PbCoAsO5 (C2/m)

The starting structure is that of PbBiVO5 (C2/m), with V replaced by Co, and Bi replaced by As.

Method
VASP relaxed the atoms and the lattice in PBE+U, with PBE PAW potentials (O, Co, As, Pb_d), a 520 eV cutoff, Gaussian smearing of 0.05 eV, U = 3.32 eV on Co d and 5×5×3 k-points along the computed cell's own vectors. r2SCAN was run once at that geometry, with no U, from the same starting spins. The spins are collinear and spin–orbit coupling is left out, so no moment has an orbital part. An atom's moment is the part within a sphere round it, so the atoms' moments needn't add up to the cell's. In a test, such moments on V to Ni lay typically 0.2 to 0.4 μB from measured ordered moments. In a test, a search of spin orders like the one below ended with antiparallel spins for three in four known antiferromagnets, and with parallel ones for seven in eight ferromagnets.

Computing times, on virtual CPUs of a shared server
Method | k-points | Work | Runs | Total CPU time
PBE+U (VASP) | 5×5×3 | 1 cell of 16 atoms, relaxed | 50 | 17 h
r2SCAN (VASP) | 5×5×3 | 1 cell of 16 atoms, fixed geometry | 1 | 43 min
A total includes any relaxation, mostly from another method's geometry, and further runs for band edges, spin states, other properties or references, whose cells and meshes can differ.

A machine-learned potential finds that the relaxed structure, once disturbed, distorts and gains about 59 meV per atom or more. The atoms moved far, or the cell changed much in shape, as it relaxed. So its bonds may not be those of the starting structure. The PBE+U formation energy is against the pure elements, each relaxed by the same method but with no U on Co. It includes the fitted corrections of Wang et al. (2021) that the Materials Project uses: −0.687 eV for each O and −1.638 eV for each Co. In a test on known compounds, such values lay typically 0.05 eV per atom from measured enthalpies, and over 0.18 in one case of ten. It doesn't show whether the crystal is stable against other compounds.

Structure
The crystal is monoclinic (C2/m). Its 16-atom cell in extended XYZ format, in Å:
16
Lattice="5.9641 -2.9315 -0.4302 5.9641 2.9315 -0.4302 -3.0219 0 7.1953" pbc="T T T"
O 5.964 1.202 -0.43
O 5.964 -1.202 -0.43
O 2.469 0 4.302
O 6.437 0 2.033
O 4.946 -1.244 5.172
O 3.96 -1.244 1.163
O -0.207 0 3.316
O 9.114 0 3.019
O 4.946 1.244 5.172
O 3.96 1.244 1.163
Co 10.153 0 1.451
Co -1.247 0 4.884
As 3.669 0 5.531
As 5.237 0 0.804
Pb 7.03 0 4.292
Pb 1.876 0 2.043

Spin moments in μB, in the same order of atoms:
PBE+U: 0.00 0.00 0.00 0.00 −0.14 0.14 0.04 −0.04 −0.14 0.14 2.94 −2.94 −0.02 0.02 0.00 0.00
r2SCAN: 0.00 0.00 0.00 0.00 −0.16 0.16 0.06 −0.06 −0.16 0.16 2.88 −2.88 −0.02 0.02 0.01 −0.01

Results
Net spin moment of the 16-atom cell: PBE+U gives 0.00 μB, r2SCAN gives 0.00 μB
Formation energy: PBE+U gives −1.441 eV/atom
Volume: PBE+U gives 15.25 Å³ per atom

In PBE+U the state given has antiparallel spins that cancel, and a gap at the computed k-points. Its spins started with sizes of 4 μB on Co. The crystal was first relaxed from a start with parallel spins, and one other pattern of signs was then tried at that geometry. That lay 51 meV per atom of Co below the first state, so it was relaxed in its turn and is the one given. The first had parallel spins, with a net moment of 8.00 μB for this cell. An order that wasn't tried may lie lower. The relaxation kept the symmetry of the atoms and their starting spins. Any distortions of under 0.02 Å were then averaged out.